Crystal record: Ti2MnPt2CuGa2 (P-4m2)

This crystal was derived from Ti2MnPt2CuAl2 (P-4m2) by replacing Al by Ga.

How was it computed?
Structure relaxed by PBEsol in a DFT program. Relaxed separately: the machine-learned potential MACE-MPA-0.

Computing times, on virtual CPUs of a shared AMD EPYC server
Method | k-points | One run
PBEsol | 8×8×6 | 58 s on 1 CPU
MACE-MPA-0 | n/a | under 1 s on 1 CPU
One run is the wall time to compute the 8-atom cell from scratch, at fixed geometry with those k-points, plus any analysis of its bands, orbitals and charges, which differs between methods.

The properties listed below are for a state with no moment on Mn. Bulk Ti2MnPt2CuGa2 was computed without spin, since parallel spins gain little or nothing in it. At its relaxed geometry under PBEsol, an antiparallel start keeps its moments and ends about 10 meV per magnetic atom lower, which may be the k-mesh's error, so whether it is magnetic is left open. The formation energy's elemental references include antiferromagnetic fcc Mn. The density of states is a broadened average over interpolated bands, and can be 20% or more from the value at the Fermi level itself.

Where are the atoms?
{"space_group": "P-4m2 (No. 115)", "abc_angstrom": [4.014, 4.014, 6.852], "angles": [90, 90, 90], "sites": [["Ga", "2g", 0.5, 0, 0.2455], ["Ti", "2g", 0, 0.5, 0.239], ["Mn", "1a", 0, 0, 0], ["Cu", "1c", 0.5, 0.5, 0.5], ["Pt", "1b", 0.5, 0.5, 0], ["Pt", "1d", 0, 0, 0.5]]}

What does the calculation predict?
Property | PBEsol | MACE-MPA-0
Formation energy (eV/atom) | −0.594 | −0.580
Volume per atom (Å³) | 13.80 | 14.49
Bulk modulus (GPa) | 194 | 149
Density of states at E_F (states/eV per atom) | 0.49 | n/a
Shear modulus (GPa) | 58 | 45
Debye temperature from elasticity (K) | 319 | 281
Highest phonon at Γ (cm⁻¹) | 291 | 231

It has no band gap in PBEsol, and the states at the Fermi level are mainly Mn d and Ti d. r2SCAN in a DFT program has no result, as it relaxes the crystal to another structure. The hybrid HSE06 in a DFT program has no result, as it relaxes the crystal to another structure.

What is known of its stability?
At 0 K, PBEsol finds no imaginary vibration at the zone centre.